Relaxed structures: Rh2S3

Films of Rh2S3 with (0001) faces were cut to different thicknesses. Each has the bulk's composition, and bare surfaces. The in-plane lattice was held at the bulk's, and all atoms relaxed.

Rh2S3 (R-3c), relaxed in PBEsol (CP2K):
{"group": "R-3c", "cell": {"a": 5.961, "c": 15.662}, "sites": [["Rh", "12c", 0, 0, 0.1493], ["S", "18e", 0, 0.2995, 0.25]]}

The (0001) surface of Rh2S3 (R-3c), 5.3 Å film, relaxed in PBE (Quantum ESPRESSO):
10
Lattice="6.0062 0 0 -3.0031 5.2016 0 0 0 17.7574" pbc="T T F"
Rh 0 3.468 6.875
S 4.056 0.09 7.528
S 1.053 1.644 7.528
S 3.901 3.468 7.528
Rh 0 0 8.879
Rh 3.003 1.734 8.879
S 1.95 0.09 10.23
S 4.953 1.644 10.23
S 2.106 3.468 10.23
Rh 0 3.468 10.883

The (0001) surface of Rh2S3 (R-3c), 5.3 Å film, relaxed in PBEsol (CP2K):
10
Lattice="5.9612 0 0 -2.9806 5.1626 0 0 0 17.7574" pbc="T T F"
Rh 0 3.442 6.882
S 4.026 0.089 7.546
S 1.045 1.632 7.546
S 3.871 3.442 7.546
Rh 0 0 8.879
Rh 2.981 1.721 8.879
S 1.936 0.089 10.211
S 4.916 1.632 10.211
S 2.09 3.442 10.211
Rh 0 3.442 10.875

The (0001) surface of Rh2S3 (R-3c), 7.9 Å film, relaxed in PBE (Quantum ESPRESSO):
15
Lattice="6.0062 0 0 -3.0031 5.2016 0 0 0 20.4026" pbc="T T F"
Rh 0 3.468 6.899
S 3.967 0.153 7.521
S 1.152 1.689 7.521
S 3.89 3.359 7.521
Rh 0 0 8.659
Rh 3.003 1.734 9.036
S 1.845 0 10.201
S -0.923 1.598 10.201
S 2.08 3.603 10.201
Rh 0 3.468 11.366
Rh 0 0 11.744
S 0.887 1.843 12.882
S -1.851 3.512 12.882
S 0.964 5.048 12.882
Rh 3.003 1.734 13.504

The (0001) surface of Rh2S3 (R-3c), 7.9 Å film, relaxed in PBEsol (CP2K):
15
Lattice="5.9612 0 0 -2.9806 5.1626 0 0 0 20.4026" pbc="T T F"
Rh 0 3.442 6.927
S 3.933 0.154 7.559
S 1.148 1.679 7.559
S 3.861 3.329 7.559
Rh 0 0 8.673
Rh 2.981 1.721 9.063
S 1.833 0 10.201
S -0.917 1.587 10.201
S 2.064 3.575 10.201
Rh 0 3.442 11.34
Rh 0 0 11.729
S 0.88 1.833 12.844
S -1.833 3.484 12.844
S 0.953 5.008 12.844
Rh 2.981 1.721 13.475

The (0001) surface of Rh2S3 (R-3c), 10.6 Å film, relaxed in PBE (Quantum ESPRESSO):
20
Lattice="6.0062 0 0 -3.0031 5.2016 0 0 0 23.0479" pbc="T T F"
Rh 0 3.468 6.904
S 3.96 0.156 7.522
S 1.158 1.693 7.522
S 3.891 3.352 7.522
Rh 0 0 8.662
Rh 3.003 1.734 9.044
S 1.822 0.011 10.204
S 5.086 1.572 10.204
S 2.102 3.618 10.204
Rh 0 3.468 11.244
Rh 0 0 11.804
S 0.921 1.896 12.844
S -1.822 3.456 12.844
S 0.901 5.051 12.844
Rh 3.003 1.734 14.004
Rh 0 3.468 14.386
S 2.116 0.116 15.526
S 4.848 1.774 15.526
S 2.046 3.311 15.526
Rh 0 0 16.144

The (0001) surface of Rh2S3 (R-3c), 10.6 Å film, relaxed in PBEsol (CP2K):
20
Lattice="5.9612 0 0 -2.9806 5.1626 0 0 0 23.0479" pbc="T T F"
Rh 0 3.442 6.95
S 3.926 0.157 7.579
S 1.154 1.684 7.579
S 3.862 3.321 7.579
Rh 0 0 8.691
Rh 2.981 1.721 9.091
S 1.809 0.01 10.221
S 5.048 1.561 10.221
S 2.085 3.591 10.221
Rh 0 3.442 11.244
Rh 0 0 11.804
S 0.913 1.88 12.827
S -1.809 3.432 12.827
S 0.896 5.013 12.827
Rh 2.981 1.721 13.957
Rh 0 3.442 14.357
S 2.099 0.121 15.469
S 4.807 1.758 15.469
S 2.036 3.284 15.469
Rh 0 0 16.098
